Relaxed structures: Ti3AlN4

Films of Ti3AlN4 with (11-20) faces were cut to different thicknesses. Each has the bulk's composition, and bare surfaces. The in-plane lattice was held at the bulk's, and all atoms relaxed.

The (11-20) surface of Ti3AlN4 (P3m1), 4.8 Å film, relaxed in PBEsol:
24
Lattice="10.4101 0 0 0 5.5426 0 0 0 16.1997" pbc="T T F"
N 3.218 0.988 6.415
N 8.524 0.831 6.504
N 5.696 4.725 6.46
N 0.742 4.603 6.58
Al 10.324 0.663 6.712
Ti 2.606 4.756 6.681
Ti 5.088 0.954 6.778
Ti 7.599 4.709 6.791
Ti 2.612 1.697 8.1
N 0.546 1.785 8.1
Ti 7.981 1.767 8.1
N 6.107 2.147 8.1
Al 0.117 3.641 8.1
N 3.226 3.556 8.1
N 8.648 3.623 8.1
Ti 5.179 3.838 8.1
Ti 5.088 0.954 9.422
Ti 7.599 4.709 9.408
Al 10.324 0.663 9.488
Ti 2.606 4.756 9.519
N 0.742 4.603 9.62
N 8.524 0.831 9.695
N 5.696 4.725 9.74
N 3.218 0.988 9.784

The (11-20) surface of Ti3AlN4 (P3m1), 6.4 Å film, relaxed in PBEsol:
32
Lattice="10.4101 0 0 0 5.5426 0 0 0 17.7995" pbc="T T F"
N 3.208 0.975 6.42
N 8.501 0.857 6.56
N 0.707 4.63 6.582
N 5.744 4.723 6.587
Ti 2.581 4.752 6.583
Ti 5.094 0.934 6.722
Ti 7.658 4.735 6.736
Al 10.29 0.674 6.827
N 5.998 2.072 7.994
Al 0.103 3.619 8.029
N 3.168 3.6 7.992
N 8.619 3.623 7.988
Ti 2.629 1.735 8.109
N 0.58 1.784 8.133
Ti 7.869 1.821 8.157
Ti 5.117 3.807 8.208
Ti 5.117 1.035 9.592
Ti 7.869 4.592 9.643
Ti 2.629 4.507 9.69
N 0.58 4.555 9.667
Al 0.103 0.848 9.77
N 3.168 0.828 9.807
N 8.619 0.852 9.811
N 5.998 4.843 9.806
Al 10.29 3.445 10.973
Ti 7.658 1.963 11.064
Ti 5.094 3.705 11.078
N 0.707 1.859 11.218
Ti 2.581 1.981 11.216
N 5.744 1.952 11.212
N 8.501 3.628 11.24
N 3.208 3.747 11.379

The (11-20) surface of Ti3AlN4 (P3m1), 8.0 Å film, relaxed in PBEsol:
40
Lattice="10.4101 0 0 0 5.5426 0 0 0 19.3993" pbc="T T F"
N 3.293 0.953 6.333
N 5.828 4.618 6.424
N 8.487 0.915 6.538
Ti 5.17 0.834 6.596
N 0.648 4.668 6.637
Ti 2.543 4.78 6.645
Al 10.281 0.744 6.826
Ti 7.72 4.733 6.759
Ti 2.663 1.744 7.998
N 5.828 1.931 8.045
Ti 5.161 3.772 8.046
Ti 7.788 1.775 8.118
N 0.627 1.856 8.109
N 3.19 3.636 8.051
N 8.536 3.623 8.125
Al 0.045 3.674 8.113
Al 0.12 0.906 9.7
Ti 5.194 0.943 9.7
N 8.621 0.935 9.7
N 3.17 1.004 9.7
N 0.612 4.595 9.7
N 5.739 4.597 9.7
Ti 2.643 4.663 9.7
Ti 7.752 4.697 9.7
Ti 7.788 1.775 11.281
N 0.627 1.856 11.29
N 3.19 3.636 11.348
N 8.536 3.623 11.274
Al 0.045 3.674 11.286
Ti 2.663 1.744 11.402
N 5.828 1.931 11.355
Ti 5.161 3.772 11.353
Al 10.281 0.744 12.574
Ti 7.72 4.733 12.641
Ti 5.17 0.834 12.803
N 0.648 4.668 12.762
Ti 2.543 4.78 12.754
N 8.487 0.915 12.862
N 5.828 4.618 12.976
N 3.293 0.953 13.067
